Crystal record: CaCr3Ti4O12 (Im-3)

This crystal was modelled from CaFe3Ti4O12 (Im-3) by replacing Fe by Cr.

VASP relaxed the cell in r2SCAN, with PBE PAW potentials (O, Ca_sv, Ti_sv, Cr), a 520 eV cutoff, Gaussian smearing of 0.02 eV. That geometry also served for the hybrid HSE06 (VASP). A copy was also relaxed with PBEsol (Quantum ESPRESSO).

Computing times, on virtual CPUs of a shared AMD EPYC server
Method | k-points | One run
r2SCAN (VASP) | 4×4×4 | not given
PBEsol (Quantum ESPRESSO) | 4×4×4 | 2.9 min on 8 CPUs
r2SCAN+rVV10 (VASP) | 4×4×4 | not given
mBEEF (VASP) | 4×4×4 | not given
HSE06 (VASP) | 2×2×2 | not given
PBEsol+DMFT (w2dynamics) | 6×6×6 | not given
One run is the wall time to compute the 20-atom cell from scratch, at fixed geometry with those k-points, plus any analysis of its bands, orbitals and charges, which differs between methods. DMFT's k-points and times are for primitive cells, which can have fewer atoms, and one run covers its bands and all the iterations of its loop.

The spins were started parallel, and another order may lie lower.

The crystal is cubic (Im-3). Its primitive cell in extended XYZ format, in Å:
20
Lattice="-3.7366 3.7366 3.7366 3.7366 -3.7366 3.7366 3.7366 3.7366 -3.7366" pbc="T T T"
O 5.239 1.366 0
O -1.502 2.371 3.737
O 1.502 2.371 3.737
O 2.234 1.366 0
O 2.371 3.737 -1.502
O 1.366 0 5.239
O 1.366 0 2.234
O 2.371 3.737 1.502
O 0 2.234 1.366
O 3.737 1.502 2.371
O 3.737 -1.502 2.371
O 0 5.239 1.366
Ca 0 0 0
Ti -1.868 1.868 1.868
Ti 1.868 1.868 1.868
Ti 1.868 -1.868 1.868
Ti 1.868 1.868 -1.868
Cr 0 0 3.737
Cr 0 3.737 0
Cr 3.737 0 0

Property | r2SCAN | HSE06 | PBEsol
Band gap (eV) | 0.30 | 1.62 | 0.00
Formation energy (eV/atom) | −2.961 | n/a | −2.646
Spin moment per atom (μB) | 0.60 | 0.60 | 0.60
Volume per atom (Å³) | 10.43 | n/a | 10.25
Bulk modulus (GPa) | 224 | n/a | 222

In r2SCAN the valence edge is mainly Cr d; the conduction edge is mainly Ti d. Dynamical mean-field theory (PBEsol+DMFT in w2dynamics; U = 5.7 eV and J = 0.7 eV on Cr d; U = 4.6 eV and J = 0.57 eV on Ti d; a static U of 8 eV on O p) describes the paramagnet at 600 K. Such results depend on U and J, and a gap is typically 0.6 eV off. The paramagnet is an insulator, whose states are 80% Ti and Cr d just below the gap and 95% just above. It has a gap of about 2.5 eV and unscreened d moments of up to 3.9 μB.

At 0 K, the machine-learned potential PET-OMat-S finds no imaginary vibration at the zone centre.